Relaxed structures: Ge5Si2C

One point defect at a time was put into Ge5Si2C: Ge-on-C antisite; Si vacancy; Cu interstitial. The perfect cell has 32 atoms. Its lattice was held, and the atoms relaxed.

A neutral Ge-on-C antisite in Ge5Si2C (Cmm2), 32-atom cell, relaxed in r2SCAN (our DFT code):
{"group": "Fmm2", "cell": {"a": 14.985, "b": 15.12, "c": 10.645}, "sites": [["C", "4a", 0, 0, 0.7546], ["C", "8b", 0.25, 0.25, 0.255], ["Ge", "4a", 0, 0, 0.2516], ["Ge", "8c", 0, 0.1114, 0.6383], ["Ge", "8c", 0, 0.1326, 0.1181], ["Ge", "8c", 0, 0.2448, 0.7564], ["Ge", "8d", 0.2429, 0, 0.7534], ["Ge", "16e", 0.1278, 0.1291, 0.502], ["Ge", "16e", 0.1284, 0.127, 0.9896], ["Ge", "16e", 0.2485, 0.1381, 0.1406], ["Si", "8d", 0.1073, 0, 0.8607], ["Si", "8d", 0.132, 0, 0.3826], ["Si", "16e", 0.1414, 0.2494, 0.359]]}

A neutral Ge-on-C antisite in Ge5Si2C (Cmm2), 32-atom cell, relaxed in PBEsol (our DFT code):
{"group": "Fmm2", "cell": {"a": 14.971, "b": 15.102, "c": 10.628}, "sites": [["C", "4a", 0, 0, 0.7536], ["C", "8b", 0.25, 0.25, 0.2542], ["Ge", "4a", 0, 0, 0.251], ["Ge", "8c", 0, 0.1111, 0.6389], ["Ge", "8c", 0, 0.1335, 0.1178], ["Ge", "8c", 0, 0.2444, 0.7581], ["Ge", "8d", 0.2425, 0, 0.754], ["Ge", "16e", 0.1278, 0.1297, 0.5021], ["Ge", "16e", 0.1288, 0.1269, 0.9889], ["Ge", "16e", 0.2484, 0.1383, 0.1413], ["Si", "8d", 0.1063, 0, 0.8601], ["Si", "8d", 0.132, 0, 0.3831], ["Si", "16e", 0.1423, 0.2494, 0.3583]]}

A neutral Ge-on-C antisite in Ge5Si2C (Cmm2), 32-atom cell, relaxed in LDA (CP2K):
{"group": "Fmm2", "cell": {"a": 14.802, "b": 14.918, "c": 10.497}, "sites": [["C", "4a", 0, 0, 0.7538], ["C", "8b", 0.25, 0.25, 0.2543], ["Ge", "4a", 0, 0, 0.2509], ["Ge", "8c", 0, 0.1114, 0.6385], ["Ge", "8c", 0, 0.1331, 0.1178], ["Ge", "8c", 0, 0.2446, 0.7565], ["Ge", "8d", 0.2428, 0, 0.7532], ["Ge", "16e", 0.1278, 0.1293, 0.5027], ["Ge", "16e", 0.1285, 0.1271, 0.9899], ["Ge", "16e", 0.2485, 0.138, 0.1407], ["Si", "8d", 0.107, 0, 0.8605], ["Si", "8d", 0.132, 0, 0.3828], ["Si", "16e", 0.1417, 0.2494, 0.3588]]}

A neutral Si vacancy in Ge5Si2C (Cmm2), 32-atom cell, relaxed in r2SCAN (our DFT code):
31
Lattice="-7.4926 0 5.3224 7.4926 0 5.3224 0 7.5602 5.3224" pbc="T T T"
Si -1.623 0 1.464
Si 1.624 0 1.496
Ge 3.684 0 2.632
C 0.001 0 2.653
Ge 0.085 1.661 3.951
Ge -5.616 1.875 5.333
Ge -1.889 1.851 5.354
Ge 5.644 1.916 5.39
Ge -1.849 5.644 5.39
Ge 2.048 1.725 5.504
Si -5.358 3.805 6.787
Si -2.088 3.775 6.796
Si 2.135 3.756 6.787
Si 5.405 3.786 6.796
Si -1.705 0 6.853
Ge 3.542 0 7.476
C -3.734 3.79 7.912
C 3.758 3.771 7.912
Ge -7.453 3.774 7.959
Ge 0.039 3.786 7.959
C -0.365 0 8.164
Ge 3.717 1.982 9.043
Ge -3.775 5.579 9.043
Ge -0.016 1.674 9.15
Ge -3.721 2.094 9.177
Ge 3.772 5.466 9.177
Ge 0.085 5.899 9.273
Ge -5.616 5.685 10.656
Ge -1.889 5.71 10.676
Ge 2.048 5.836 10.826
Ge -0.016 5.887 14.473

A neutral Si vacancy in Ge5Si2C (Cmm2), 32-atom cell, relaxed in PBEsol (our DFT code):
31
Lattice="-7.4857 0 5.3141 7.4857 0 5.3141 0 7.5508 5.3141" pbc="T T T"
Si -1.608 0 1.48
Si 1.604 0 1.501
Ge 3.681 0 2.619
C 0 0 2.662
Ge 0.1 1.655 3.946
Ge -5.609 1.875 5.33
Ge -1.889 1.854 5.342
Ge 1.877 5.676 5.33
Ge 5.634 1.909 5.385
Ge -1.852 5.641 5.385
Ge 2.054 1.667 5.526
Si -1.693 0 6.836
Si 2.143 3.738 6.769
Si -5.343 3.813 6.769
Si -2.102 3.77 6.794
Si 5.383 3.781 6.794
Ge 3.529 0 7.441
Ge -7.447 3.764 7.935
C -3.738 3.786 7.906
Ge 0.039 3.787 7.935
C 3.748 3.765 7.906
C -0.354 0 8.145
Ge 3.717 1.977 9.015
Ge -3.769 5.574 9.015
Ge -0.014 1.671 9.126
Ge -3.731 2.102 9.157
Ge 3.755 5.449 9.157
Ge 0.1 5.896 9.26
Ge -1.889 5.697 10.656
Ge 2.054 5.884 10.84
Ge -0.014 5.88 14.441

A neutral Si vacancy in Ge5Si2C (Cmm2), 32-atom cell, relaxed in LDA (CP2K):
31
Lattice="-7.4012 0 5.2485 7.4012 0 5.2485 0 7.4588 5.2485" pbc="T T T"
Si -1.597 0 1.453
Si 1.602 0 1.476
C 0.003 0 2.622
Ge 3.643 0 2.593
Ge 0.089 1.639 3.894
Ge -1.864 1.828 5.271
Ge -5.546 1.855 5.255
Ge 5.573 1.889 5.308
Ge -1.828 5.57 5.308
Ge 2.02 1.66 5.433
Si -2.069 3.724 6.705
Si 2.108 3.69 6.685
Si 5.332 3.734 6.705
Si -5.294 3.769 6.685
Si -1.675 0 6.751
Ge 3.506 0 7.39
Ge -7.363 3.723 7.846
C -3.694 3.741 7.808
Ge 0.038 3.735 7.846
C 3.707 3.717 7.808
C -0.363 0 8.063
Ge 3.674 1.956 8.918
Ge -3.727 5.503 8.918
Ge -0.012 1.655 9.022
Ge -3.683 2.068 9.048
Ge 3.718 5.391 9.048
Ge 0.089 5.82 9.143
Ge -5.546 5.603 10.504
Ge -1.864 5.631 10.52
Ge 2.02 5.799 10.681
Ge -0.012 5.804 14.271

A neutral Cu interstitial in Ge5Si2C (Cmm2), 32-atom cell, relaxed in r2SCAN (our DFT code):
{"group": "Fmm2", "cell": {"a": 14.985, "b": 15.12, "c": 10.645}, "sites": [["C", "8c", 0, 0.2448, 0.5102], ["C", "8d", 0.246, 0, 0.0012], ["Cu", "4a", 0, 0, 0.745], ["Ge", "4a", 0, 0, 0.0029], ["Ge", "4a", 0, 0, 0.5069], ["Ge", "8b", 0.25, 0.25, 0.006], ["Ge", "8c", 0, 0.1351, 0.3891], ["Ge", "8c", 0, 0.1405, 0.8918], ["Ge", "16e", 0.1245, 0.1228, 0.7445], ["Ge", "16e", 0.125, 0.1252, 0.2458], ["Ge", "16e", 0.2486, 0.114, 0.8867], ["Si", "8d", 0.1382, 0, 0.1105], ["Si", "8d", 0.1448, 0, 0.6058], ["Si", "16e", 0.1101, 0.2484, 0.6135]]}

A neutral Cu interstitial in Ge5Si2C (Cmm2), 32-atom cell, relaxed in PBEsol (our DFT code):
{"group": "Fmm2", "cell": {"a": 14.971, "b": 15.102, "c": 10.628}, "sites": [["C", "8c", 0, 0.2417, 0.5135], ["C", "8d", 0.2424, 0, 0.9977], ["Cu", "4a", 0, 0, 0.7505], ["Ge", "4a", 0, 0, 0.514], ["Ge", "4a", 0, 0, 0.9961], ["Ge", "8b", 0.25, 0.25, 0.0068], ["Ge", "8c", 0, 0.1338, 0.392], ["Ge", "8c", 0, 0.1465, 0.8959], ["Ge", "16e", 0.1219, 0.1196, 0.7435], ["Ge", "16e", 0.1248, 0.125, 0.2457], ["Ge", "16e", 0.2468, 0.1135, 0.8857], ["Si", "8d", 0.1366, 0, 0.1077], ["Si", "8d", 0.1503, 0, 0.5999], ["Si", "16e", 0.1093, 0.2466, 0.615]]}

A neutral Cu interstitial in Ge5Si2C (Cmm2), 32-atom cell, relaxed in LDA (CP2K):
{"group": "Fmm2", "cell": {"a": 14.802, "b": 14.918, "c": 10.497}, "sites": [["C", "8c", 0, 0.242, 0.5125], ["C", "8d", 0.2436, 0, 0.9983], ["Cu", "4a", 0, 0, 0.7488], ["Ge", "4a", 0, 0, 0.5108], ["Ge", "4a", 0, 0, 0.9982], ["Ge", "8b", 0.25, 0.25, 0.0059], ["Ge", "8c", 0, 0.1338, 0.3907], ["Ge", "8c", 0, 0.1444, 0.8945], ["Ge", "16e", 0.1231, 0.1208, 0.7445], ["Ge", "16e", 0.1248, 0.1251, 0.2462], ["Ge", "16e", 0.2474, 0.1139, 0.8856], ["Si", "8d", 0.137, 0, 0.1087], ["Si", "8d", 0.1485, 0, 0.6019], ["Si", "16e", 0.1098, 0.2471, 0.6146]]}
